Relaxed structures: Nb2Sn3Pb

In Nb2Sn3Pb, every Pb atom was replaced by Al, Ga, Ge or In. Each began in the structure of Nb2Sn3Pb, and the atoms and the lattice relaxed within its symmetry.

Nb2AlSn3 (Fdd2), relaxed in PBEsol:
{"group": "Fdd2", "cell": {"a": 5.609, "b": 18.781, "c": 9.733}, "sites": [["Al", "8a", 0, 0, 0.9177], ["Nb", "16b", 0.0051, 0.3725, 0.2513], ["Sn", "8a", 0, 0, 0.5816], ["Sn", "16b", 0.0051, 0.4129, 0.7491]]}

Nb2AlSn3 (Fdd2), relaxed in HSE06:
{"group": "Fdd2", "cell": {"a": 5.638, "b": 18.94, "c": 9.743}, "sites": [["Al", "8a", 0, 0, 0.5832], ["Nb", "16b", 0.0045, 0.1281, 0.7489], ["Sn", "8a", 0, 0, 0.9167], ["Sn", "16b", 0.0048, 0.0888, 0.2512]]}

Nb2GaSn3 (Fdd2), relaxed in PBEsol:
{"group": "Fdd2", "cell": {"a": 5.605, "b": 18.634, "c": 9.744}, "sites": [["Ga", "8a", 0, 0, 0.5829], ["Nb", "16b", 0.0111, 0.1275, 0.7486], ["Sn", "8a", 0, 0, 0.92], ["Sn", "16b", 0.0119, 0.0857, 0.25]]}

Nb2GaSn3 (Fdd2), relaxed in HSE06:
{"group": "Fdd2", "cell": {"a": 5.638, "b": 18.84, "c": 9.749}, "sites": [["Ga", "8a", 0, 0, 0.9163], ["Nb", "16b", 0.0091, 0.3719, 0.2511], ["Sn", "8a", 0, 0, 0.5821], ["Sn", "16b", 0.0105, 0.4129, 0.7496]]}

Nb2Sn3Ge (Fdd2), relaxed in PBEsol:
{"group": "Fdd2", "cell": {"a": 5.601, "b": 18.318, "c": 9.76}, "sites": [["Ge", "8a", 0, 0, 0.9196], ["Nb", "16b", 0.0195, 0.3733, 0.2512], ["Sn", "8a", 0, 0, 0.5752], ["Sn", "16b", 0.0177, 0.4178, 0.7514]]}

Nb2Sn3Ge (Fdd2), relaxed in HSE06:
{"group": "Fdd2", "cell": {"a": 5.635, "b": 18.437, "c": 9.762}, "sites": [["Ge", "8a", 0, 0, 0.9188], ["Nb", "16b", 0.0186, 0.3726, 0.2507], ["Sn", "8a", 0, 0, 0.5768], ["Sn", "16b", 0.0164, 0.4176, 0.7515]]}

Nb2InSn3 (Fdd2), relaxed in PBEsol:
{"group": "Fdd2", "cell": {"a": 5.643, "b": 19.296, "c": 9.793}, "sites": [["In", "8a", 0, 0, 0.5803], ["Nb", "16b", 0.0094, 0.3726, 0.2499], ["Sn", "8a", 0, 0, 0.9158], ["Sn", "16b", 0.0066, 0.4118, 0.752]]}

Nb2InSn3 (Fdd2), relaxed in HSE06:
{"group": "Fdd2", "cell": {"a": 5.679, "b": 19.499, "c": 9.811}, "sites": [["In", "8a", 0, 0, 0.9188], ["Nb", "16b", 0.0102, 0.128, 0.7502], ["Sn", "8a", 0, 0, 0.5854], ["Sn", "16b", 0.0072, 0.0904, 0.2477]]}

Nb2GaSn3 (Fdd2), held on the lattice of Nb2Sn3Pb, relaxed in r2SCAN:
{"group": "Fdd2", "cell": {"a": 5.689, "b": 19.498, "c": 9.937}, "sites": [["Ga", "8a", 0, 0, 0.9132], ["Nb", "16b", 0.0086, 0.3714, 0.2509], ["Sn", "8a", 0, 0, 0.586], ["Sn", "16b", 0.0102, 0.4109, 0.7495]]}

Nb2GaSn3 (Fdd2), held on the lattice of Nb2Sn3Pb, relaxed in PBEsol:
{"group": "Fdd2", "cell": {"a": 5.631, "b": 19.332, "c": 9.851}, "sites": [["Ga", "8a", 0, 0, 0.586], ["Nb", "16b", 0.0089, 0.1282, 0.749], ["Sn", "8a", 0, 0, 0.9157], ["Sn", "16b", 0.0101, 0.0874, 0.2502]]}

Nb2GaSn3 (Fdd2), held on the lattice of Nb2Sn3Pb, relaxed in HSE06:
{"group": "Fdd2", "cell": {"a": 5.662, "b": 19.421, "c": 9.873}, "sites": [["Ga", "8a", 0, 0, 0.9142], ["Nb", "16b", 0.0071, 0.3714, 0.2508], ["Sn", "8a", 0, 0, 0.5854], ["Sn", "16b", 0.0089, 0.4109, 0.7494]]}
